Cubic MgZrAuAg from first principles

The starting structure is a calculated one from the Open Quantum Materials Database.

The geometry is from r2SCAN (our DFT code, 500 eV cutoff) under symmetry constraints. Values from the hybrid HSE06 (our DFT code) follow a separate relaxation.

Computing times, on virtual CPUs of a shared AMD EPYC server
Method | k-points | One run
r2SCAN (our DFT code) | 10×10×10 | 22 s on 1 CPU
TM (VASP) | 10×10×10 | not given
r2SCAN+SOC (our DFT code) | 10×10×10 | 48 s on 1 CPU
HSE06 (our DFT code) | 8×8×8 | 40 s on 4 CPUs
HISS+SOC (our DFT code) | 8×8×8 | 89 s on 12 CPUs
One run is the wall time to compute the 4-atom cell from scratch, at fixed geometry with those k-points, plus any analysis of its bands, orbitals and charges, which differs between methods.

The plasma energy is the unscreened one, from the bands' slopes on the Fermi surface, which was sampled on a fine grid of its own, and not on the k-mesh. It is not the plasmon's energy, which is shifted by transitions between bands. Among metals that have been measured, Drude fits to optical data mostly come within 10% of such values for simple and noble metals. They are up to about 40% lower for transition metals and their compounds, and lower still for strongly correlated ones. Spin-orbit coupling can matter with Au: in tests on metals with 5d elements, it lowered the plasma energy by 5% typically and 17% at most. The resistivity is only the part that phonons cause in a perfect, ordered crystal, by the Boltzmann equation with harmonic phonons and no thermal expansion. ABINIT's is scaled to our DFT code's PBEsol plasma energy. In tests, half of 74 compounds measured 1.1 to 2 times r2SCAN's value, or 1.2 to 2.1 times PBEsol's, in part from their defects. A quarter measured more, carbides often several times as much, and a few about a third less than was computed. Spin-orbit coupling is left out, and can matter with Au: in tests with Ta, W, Re, Ir and Pt, leaving it out put the resistivity 4 to 36% low. HSE06 tends to make a metal's bands too wide and its moments too large, so a GGA is often nearer to measurement.

Method | Formation energy (eV/atom) | Volume per atom (Å³) | Resistivity from phonons at 300 K (mean over directions), in μΩ cm | Drude plasma energy (mean over directions), in eV
r2SCAN | −0.413 | 18.75 | 25.9 | 4.11
HSE06 | −0.393 | 18.80 | n/a | n/a

It has no band gap in r2SCAN, and the states at the Fermi level are mainly Zr d. It has none in HSE06 or HISS+SOC either.

At 0 K, r2SCAN finds no imaginary vibration in a supercell of 256 atoms.

data_MgZrAuAg
_symmetry_space_group_name_H-M 'F-43m'
_symmetry_Int_Tables_number 216
_cell_length_a 6.695
_cell_length_b 6.695
_cell_length_c 6.695
_cell_angle_alpha 90
_cell_angle_beta 90
_cell_angle_gamma 90
loop_
_atom_site_label
_atom_site_fract_x
_atom_site_fract_y
_atom_site_fract_z
Mg1 0 0 0
Zr1 0 0 0.5
Ag1 0.25 0.25 0.25
Au1 0.25 0.25 0.75